Relaxed structures: Hf3TiN4

In Hf3TiN4, one N atom in 16 (next to 4 Hf and 2 Ti) was replaced by C or O. All runs used one cell of 32 atoms, in which the atoms and the lattice relaxed.

C substituting for N (next to 4 Hf and 2 Ti) in Hf3TiN4 (Pm-3m), 1 in 16, relaxed in PBE (Quantum ESPRESSO):
{"group": "I4/mmm", "cell": {"a": 8.987, "c": 8.982}, "sites": [["C", "2b", 0, 0, 0.5], ["Hf", "8f", 0.25, 0.25, 0.25], ["Hf", "8i", 0, 0.2497, 0], ["Hf", "8j", 0, 0.2499, 0.5], ["N", "2a", 0, 0, 0], ["N", "4c", 0, 0.5, 0], ["N", "8h", 0.2492, 0.2492, 0], ["N", "16n", 0, 0.2502, 0.2492], ["Ti", "4d", 0, 0.5, 0.25], ["Ti", "4e", 0, 0, 0.2607]]}

O substituting for N (next to 4 Hf and 2 Ti) in Hf3TiN4 (Pm-3m), 1 in 16, relaxed in PBE (Quantum ESPRESSO):
{"group": "I4/mmm", "cell": {"a": 8.977, "c": 8.992}, "sites": [["Hf", "8f", 0.25, 0.25, 0.25], ["Hf", "8i", 0, 0.2506, 0], ["Hf", "8j", 0, 0.2592, 0.5], ["N", "2a", 0, 0, 0], ["N", "4c", 0, 0.5, 0], ["N", "8h", 0.2485, 0.2485, 0.5], ["N", "16n", 0, 0.2468, 0.2517], ["O", "2b", 0, 0, 0.5], ["Ti", "4d", 0, 0.5, 0.25], ["Ti", "4e", 0, 0, 0.2288]]}
